Ba3SrAg4Te6 (Cm)

This crystal was built from Ba2Ag2Se3 (C2/m) by replacing 25% of the Ba by Sr in an ordered pattern, then replacing Se by Te.

Method
Structure relaxed by HSE06 in our DFT code. Also run on that structure: r2SCAN+SOC (our DFT code). Relaxed separately: r2SCAN (our DFT code).

Computing times, on virtual CPUs of a shared AMD EPYC server
Method | k-points | One run
HSE06 (our DFT code) | 3×3×3 | 76 s on 4 CPUs
r2SCAN (our DFT code) | 6×6×6 | 3.6 min on 6 CPUs
r2SCAN+SOC (our DFT code) | 6×6×6 | 3.5 min on 12 CPUs
OFR2 (VASP) | 6×6×6 | not given
One run is the wall time to compute the 14-atom cell from scratch, at fixed geometry with those k-points, plus any analysis of its bands, orbitals and charges, which differs between methods. Semilocal runs correct the energies, forces and stresses of HSE06 (our DFT code) for a coarse k-mesh, and a single run's time leaves them out.

The HSE06 k-mesh is coarse, which can put its gap about 0.1 eV off.

Structure
data_Ba3SrAg4Te6
_symmetry_space_group_name_H-M 'Cm'
_symmetry_Int_Tables_number 8
_cell_length_a 17.221
_cell_length_b 4.651
_cell_length_c 13.62
_cell_angle_alpha 90
_cell_angle_beta 121.87
_cell_angle_gamma 90
loop_
_atom_site_label
_atom_site_fract_x
_atom_site_fract_y
_atom_site_fract_z
Te1 0.9121 0 0.8431
Te2 0.0975 0 0.1679
Te3 0.8349 0 0.1831
Te4 0.1616 0 0.8163
Te5 0.6111 0 0.4697
Te6 0.3852 0 0.521
Ag1 0.9594 0 0.6692
Ag2 0.0367 0 0.328
Ag3 0.5857 0 0.6663
Ag4 0.4104 0 0.3291
Sr1 0.7389 0 0.3443
Ba1 0.2616 0 0.6551
Ba2 0.5984 0 0.954
Ba3 0.4065 0 0.0528

Sr has 6 Te at 3.31 to 3.43 Å.

Properties
Method | Band gap (eV) | Formation energy (eV/atom) | Volume per atom (Å³) | Harmonic-mean hole mass (m_e)
HSE06 | 2.05 | −1.232 | 33.09 | n/a
r2SCAN | 1.66 | −1.230 | 33.09 | 0.40
r2SCAN+SOC | 1.52 | n/a | n/a | n/a

In HSE06 the gap is indirect. The hybrid DSH+SOC in our DFT code has no result, as it needs a permittivity, and no sound one was reached.

Stability
At 0 K, HSE06 finds no imaginary vibration at the zone centre.